Relaxed structures: UCu2As2

One point defect at a time was put into UCu2As2: Cu vacancy; As-on-Cu antisite. The perfect cell has 30 atoms. In each cell the atoms and the lattice relaxed.

A neutral Cu vacancy in UCu2As2 (P-3m1), 30-atom cell, spin-polarized, relaxed in PBEsol:
{"group": "P31m", "cell": {"a": 6.923, "c": 12.859}, "sites": [["As", "1a", 0, 0, 0.1264], ["As", "1a", 0, 0, 0.6334], ["As", "2b", "1/3", "2/3", 0.1272], ["As", "2b", "1/3", "2/3", 0.6282], ["As", "3c", 0, 0.3256, 0.8709], ["As", "3c", 0, 0.3346, 0.3722], ["Cu", "1a", 0, 0, 0.318], ["Cu", "2b", "1/3", "2/3", 0.3189], ["Cu", "2b", "1/3", "2/3", 0.8205], ["Cu", "3c", 0, 0.333, 0.1806], ["Cu", "3c", 0, 0.3343, 0.6814], ["U", "3c", 0, 0.6663, 0.9977], ["U", "3c", 0, 0.6702, 0.5018]]}

A neutral As-on-Cu antisite in UCu2As2 (P-3m1), 30-atom cell, spin-polarized, relaxed in PBEsol:
{"group": "P31m", "cell": {"a": 6.976, "c": 12.98}, "sites": [["As", "1a", 0, 0, 0.1415], ["As", "1a", 0, 0, 0.6294], ["As", "1a", 0, 0, 0.8481], ["As", "2b", "1/3", "2/3", 0.124], ["As", "2b", "1/3", "2/3", 0.6223], ["As", "3c", 0, 0.3379, 0.3715], ["As", "3c", 0, 0.3674, 0.8729], ["Cu", "1a", 0, 0, 0.3284], ["Cu", "2b", "1/3", "2/3", 0.3158], ["Cu", "2b", "1/3", "2/3", 0.8092], ["Cu", "3c", 0, 0.34, 0.1813], ["Cu", "3c", 0, 0.341, 0.6761], ["U", "3c", 0, 0.6721, 0.499], ["U", "3c", 0, 0.6851, 0.0025]]}
